Relaxed structures: HgSe

In HgSe, every Se atom was replaced by O, S or Te. Each began in the structure of HgSe, and the atoms and the lattice relaxed within its symmetry.

HgSe (Pmmn), relaxed in PBEsol (our DFT code):
{"group": "Pmmn", "origin": 2, "cell": {"a": 4.338, "b": 13.58, "c": 6.414}, "sites": [["Hg", "2a", 0.25, 0.25, 0.1047], ["Hg", "4e", 0.25, 0.6163, 0.4284], ["Se", "2b", 0.25, 0.75, 0.1371], ["Se", "4e", 0.25, 0.0906, 0.3443]]}

HgSe (Pmmn), relaxed in LDA (SIESTA):
{"group": "Pmmn", "origin": 2, "cell": {"a": 4.324, "b": 13.535, "c": 6.399}, "sites": [["Hg", "2a", 0.25, 0.25, 0.1007], ["Hg", "4e", 0.25, 0.6157, 0.4345], ["Se", "2b", 0.25, 0.75, 0.1415], ["Se", "4e", 0.25, 0.0883, 0.3344]]}

HgO (Pmmn), relaxed in PBEsol (our DFT code):
{"group": "Pmmn", "origin": 2, "cell": {"a": 4.122, "b": 11.327, "c": 4.525}, "sites": [["Hg", "2a", 0.25, 0.25, 0.2735], ["Hg", "4e", 0.25, 0.5866, 0.2448], ["O", "2b", 0.25, 0.75, 0.0475], ["O", "4e", 0.25, 0.0793, 0.4126]]}

HgS (Pmmn), relaxed in PBEsol (our DFT code):
{"group": "Pmmn", "origin": 2, "cell": {"a": 4.182, "b": 12.938, "c": 6.183}, "sites": [["Hg", "2a", 0.25, 0.25, 0.1117], ["Hg", "4e", 0.25, 0.6125, 0.4087], ["S", "2b", 0.25, 0.75, 0.1264], ["S", "4e", 0.25, 0.094, 0.361]]}

HgTe (Pmmn), relaxed in PBEsol (our DFT code):
{"group": "Pmmn", "origin": 2, "cell": {"a": 4.588, "b": 14.434, "c": 6.77}, "sites": [["Hg", "2a", 0.25, 0.25, 0.0931], ["Hg", "4e", 0.25, 0.6182, 0.4477], ["Te", "2b", 0.25, 0.75, 0.1509], ["Te", "4e", 0.25, 0.0879, 0.3258]]}

HgS (Pmmn), held on the lattice of HgSe, relaxed in PBEsol (our DFT code):
{"group": "Pmmn", "origin": 2, "cell": {"a": 4.338, "b": 13.58, "c": 6.414}, "sites": [["Hg", "2a", 0.25, 0.25, 0.1151], ["Hg", "4e", 0.25, 0.62, 0.424], ["S", "2b", 0.25, 0.75, 0.1242], ["S", "4e", 0.25, 0.0989, 0.3761]]}

HgS (Pmmn), held on the lattice of HgSe, relaxed in r2SCAN (VASP):
{"group": "Pmmn", "origin": 2, "cell": {"a": 4.353, "b": 13.802, "c": 6.178}, "sites": [["Hg", "2a", 0.25, 0.25, 0.1078], ["Hg", "4e", 0.25, 0.6204, 0.4374], ["S", "2b", 0.25, 0.75, 0.133], ["S", "4e", 0.25, 0.096, 0.358]]}
